Trigonal NbMoS3Se from first principles

NbMoS3Se was built from WMoS3Se (P3m1; itself made from WS2 by substitution) by replacing W by Nb.

How was it computed?
We optimised the atoms and lattice with plane-wave PBE+D3(BJ) in GPAW, keeping the symmetry.

Computing times, on virtual CPUs of a shared server
Method | k-points | One run
PBE+D3(BJ) (GPAW) | 13×13×3 | 2.5 min on 2 CPUs
r2SCAN+rVV10 (VASP) | 13×13×3 | not given
One run is the wall time to compute the 6-atom cell from scratch, at fixed geometry with those k-points, plus any analysis of its bands, orbitals and charges, which differs between methods.

The density of states is a broadened average over interpolated bands, and can be 20% or more from the value at the Fermi level itself. The formation energy's elemental references include the S8 molecule.

Where are the atoms?
The crystal is trigonal (P3m1). Its primitive cell in JSON:
{"lattice_angstrom": [[3.2512, 0.0, 0.0], [-1.6256, 2.8156, 0.0], [0.0, 0.0, 12.1506]], "species": ["S", "S", "S", "Se", "Mo", "Nb"], "fractional": [[0.6667, 0.3333, 0.6208], [0.6667, 0.3333, 0.8729], [0.0, 0.0, 0.3869], [0.0, 0.0, 0.1137], [0.0, 0.0, 0.7469], [0.6667, 0.3333, 0.2588]]}

What does the calculation predict?
Formation energy (eV/atom): PBE+D3(BJ) gives −0.989
Volume per atom (Å³): PBE+D3(BJ) gives 18.54
Density of states at E_F (states/eV per atom): PBE+D3(BJ) gives 0.46

It has no band gap in PBE+D3(BJ), and the states at the Fermi level are mainly Nb d. The tight-binding model GFN1-xTB disagrees on the density of states at E_F, giving 0.75 states/eV per atom.